Computed properties of Pd2Cu3In (P-62m)

Pd2Cu3In was built from Au2Cu3In (P-62m; itself made from Au by substitution) by replacing Au by Pd.

How was it computed?
We optimised the atoms and lattice with plane-wave r2SCAN in our DFT code, keeping the symmetry. For comparison we relaxed it with PBEsol (our DFT code).

Computing times, on virtual CPUs of a shared AMD EPYC server
Method | k-points | One run
r2SCAN (our DFT code) | 9×9×9 | 71 s on 1 CPU
PBEsol (our DFT code) | 9×9×9 | 39 s on 1 CPU
rSCAN (GPAW) | 9×9×9 | not given
HSE06 (our DFT code) | 7×7×7 | 66 s on 4 CPUs
HISS (our DFT code) | 7×7×7 | 68 s on 4 CPUs
One run is the wall time to compute the 6-atom cell from scratch, at fixed geometry with those k-points, plus any analysis of its bands, orbitals and charges, which differs between methods.

The plasma energy is the unscreened one, from the bands' slopes on the Fermi surface, which was sampled on a fine grid of its own, and not on the k-mesh. It is not the plasmon's energy, which is shifted by transitions between bands. Among metals that have been measured, Drude fits to optical data mostly come within 10% of such values for simple and noble metals. They are up to about 40% lower for transition metals and their compounds, and lower still for strongly correlated ones. The mean over directions is a root mean square. The resistivity is only the part that phonons cause in a perfect, ordered crystal, by the Boltzmann equation with harmonic phonons and no thermal expansion. In tests, half of 74 compounds measured 1.1 to 2 times r2SCAN's value, or 1.2 to 2.1 times PBEsol's, in part from their defects. A quarter measured more, carbides often several times as much, and a few about a third less than was computed. The mean over directions is the inverse of the mean conductivity, and is near a polycrystal's value.

Where are the atoms?
{"space_group": "P-62m (No. 189)", "abc_angstrom": [4.779, 4.779, 4.351], "angles": [90, 90, 120], "sites": [["Cu", "3f", 0, 0.3696, 0], ["In", "1b", 0, 0, 0.5], ["Pd", "2d", 0.3333, 0.6667, 0.5]]}

What does the calculation predict?
Method | Formation energy (eV/atom) | Volume per atom (Å³) | Resistivity from phonons at 300 K (mean over directions), in μΩ cm | Drude plasma energy (mean over directions), in eV
r2SCAN | −0.183 | 14.34 | 5.84 | 7.25
PBEsol | −0.169 | 14.08 | 5.31 | 7.06

It has no band gap in r2SCAN. It has none in HSE06 or HISS either. TM in the program VASP has no result, as its relaxation didn't settle in 14 steps.

What is known of its stability?
At 0 K, r2SCAN finds no imaginary vibration in a supercell of 162 atoms, though the machine-learned potential PET-MAD-S 1.6 finds a vibration that is very soft or unstable.